Triclinic C20H10N4S2 from first principles

C20H10N4S2 was built from C20H10N4O2 (P-1) by replacing O by S.

How was it computed?
Structure relaxed by rVV10 in our DFT code. Also run on that structure: the hybrid HSE06+D3(BJ) (our DFT code) and r2SCAN+D3(BJ) (VASP).

Computing times, on virtual CPUs of a shared AMD EPYC server
Method | k-points | One run
rVV10 (our DFT code) | 9×5×2 | 2.5 min on 1 CPU
r2SCAN+D3(BJ) (VASP) | 9×5×2 | not given
TPSSh (VASP) | 5×3×1 | not given
HSE06+D3(BJ) (our DFT code) | 9×5×2 | 4.1 min on 6 CPUs
One run is the wall time to compute the 36-atom cell from scratch, at fixed geometry with those k-points, plus any analysis of its bands, orbitals and charges, which differs between methods.

The formation energy's elemental references include diamond-cubic C and the S8 molecule.

Where are the atoms?
data_C20H10N4S2
_symmetry_space_group_name_H-M 'P-1'
_symmetry_Int_Tables_number 2
_cell_length_a 3.774
_cell_length_b 7.033
_cell_length_c 15.039
_cell_angle_alpha 94.79
_cell_angle_beta 91.65
_cell_angle_gamma 91.4
loop_
_atom_site_label
_atom_site_fract_x
_atom_site_fract_y
_atom_site_fract_z
H1 0.6898 0.3934 0.071
H2 0.1799 0.8948 0.2204
H3 0.1104 0.2739 0.4594
H4 0.1388 0.476 0.6314
H5 0.7933 0.4668 0.206
C1 0.2066 0.7961 0.041
C2 0.947 0.1358 0.1034
C3 0.0469 0.9798 0.045
C4 0.9808 0.175 0.1997
C5 0.1102 0.0333 0.2518
C6 0.1566 0.0695 0.3445
C7 0.0694 0.2471 0.3876
C8 0.0667 0.6133 0.6639
C9 0.8912 0.3526 0.2437
C10 0.7012 0.0801 0.6074
N1 0.7988 0.2647 0.0497
N2 0.5822 0.2066 0.5721
S1 0.3702 0.6601 0.1186

What does the calculation predict?
Property | rVV10 | HSE06+D3(BJ) | r2SCAN+D3(BJ)
Band gap (eV) | 0.62 | 1.13 | 0.75
Formation energy (eV/atom) | 0.007 | n/a | n/a
Volume per atom (Å³) | 11.04 | n/a | n/a
Harmonic-mean electron mass (m_e) | 2.101 | 2.122 | 2.151

In rVV10 the gap is indirect; the valence edge is mainly S p and C p; the conduction edge is mainly C p and S p.